Relaxed structures: SiC

A uniaxial stress strained SiC along [001]. Positive strain is tensile. The atoms and the rest of the lattice relaxed, so that the only stress is the imposed one.

SiC (F-43m), -0.5% uniaxial strain along [001], relaxed in PBE (VASP):
{"group": "I-4m2", "cell": {"a": 3.101, "c": 4.357}, "sites": [["C", "2a", 0, 0, 0], ["Si", "2c", 0, 0.5, 0.25]]}

SiC (F-43m), -1% uniaxial strain along [001], relaxed in PBE (VASP):
{"group": "I-4m2", "cell": {"a": 3.105, "c": 4.336}, "sites": [["C", "2a", 0, 0, 0], ["Si", "2d", 0, 0.5, 0.75]]}

SiC (F-43m), -1.5% uniaxial strain along [001], relaxed in PBE (VASP):
{"group": "I-4m2", "cell": {"a": 3.109, "c": 4.314}, "sites": [["C", "2a", 0, 0, 0], ["Si", "2d", 0, 0.5, 0.75]]}

SiC (F-43m), -1.5% uniaxial strain along [001], other dimensions held, relaxed in PBE (VASP):
{"group": "I-4m2", "cell": {"a": 3.097, "c": 4.314}, "sites": [["C", "2a", 0, 0, 0], ["Si", "2d", 0, 0.5, 0.75]]}
